DyVO4 (I41/amd)

The starting structure is Materials Project mp-18784.

Method
VASP relaxed the atoms and the lattice in PBE+U, with PBE PAW potentials (O, V_pv, Dy_3), a 520 eV cutoff, Gaussian smearing of 0.05 eV, U = 3.25 eV on V d and 5×5×5 k-points along the computed cell's own vectors. r2SCAN was run once at that geometry, with no U, from the same starting spins. The spins are collinear and spin–orbit coupling is left out, so no moment has an orbital part. An atom's moment is the part within a sphere round it, so the atoms' moments needn't add up to the cell's.

Computing times, on virtual CPUs of a shared Intel Xeon server
Method | k-points | Work | Runs | Total CPU time
PBE+U (VASP) | 5×5×5 | 1 cell of 12 atoms, relaxed | 4 | 77 min
r2SCAN (VASP) | 5×5×5 | 1 cell of 12 atoms, fixed geometry | 1 | 12 min
A total includes any relaxation, mostly from another method's geometry, and further runs for band edges, spin states, other properties or references, whose cells and meshes can differ.

The 4f electrons of Dy are frozen in the core, as in Dy³⁺, so no computed moment includes theirs. By Hund's rules the free ion has 10 μB, from spin and orbit together, and a crystal's field can lower that. The PBE+U formation energy is against the pure elements, each relaxed by the same method but with no U on V. It includes the fitted corrections of Wang et al. (2021) that the Materials Project uses: −0.687 eV for each O and −1.700 eV for each V. In a test on known compounds, such values lay typically 0.05 eV per atom from measured enthalpies, and over 0.18 in one case of ten. It doesn't show whether the crystal is stable against other compounds.

Structure
The crystal is tetragonal, I41/amd (No. 141, origin choice 1), with a = 7.208 Å, c = 6.352 Å. These and the sites are of the conventional cell, and the computed one has 12 atoms.

Element | Site | Position | Spin moment in PBE+U, without the 4f electrons of Dy (μB) | Spin moment in r2SCAN, without the 4f electrons of Dy (μB)
O | 16h | 0.3152, 0, 0.0738 | 0.00 | 0.00
V | 4b | 0, 0, 1/2 | 0.00 | 0.00
Dy | 4a | 0, 0, 0 | 0.00 | 0.00

Results
Property | Method and value
Net spin moment of the 12-atom cell, without the 4f electrons of Dy | PBE+U gives 0.00 μB, r2SCAN gives 0.01 μB
Formation energy | PBE+U gives −3.217 eV/atom
Volume | PBE+U gives 13.75 Å³ per atom

In PBE+U the state given has no atom with a moment of 0.1 μB or more, and a gap at the computed k-points. Its spins started with sizes of 3 μB on V. The crystal was first relaxed from a start with parallel spins, and two other patterns of signs were then tried at that geometry. Both ended with much the same moments as the first. An order that wasn't tried may lie lower. The relaxation kept the symmetry of the atoms and their starting spins. Any distortions of under 0.02 Å were then averaged out.

Experiment
The measured lattice constant a is 7.135 Å (Crystallography Open Database entry 1536620, 1971; the middle of 4 reports), while PBE+U gives 7.208 Å. The measured lattice constant c is 6.29 Å (Deligne et al., 2008; the middle of 4 reports), while PBE+U gives 6.352 Å.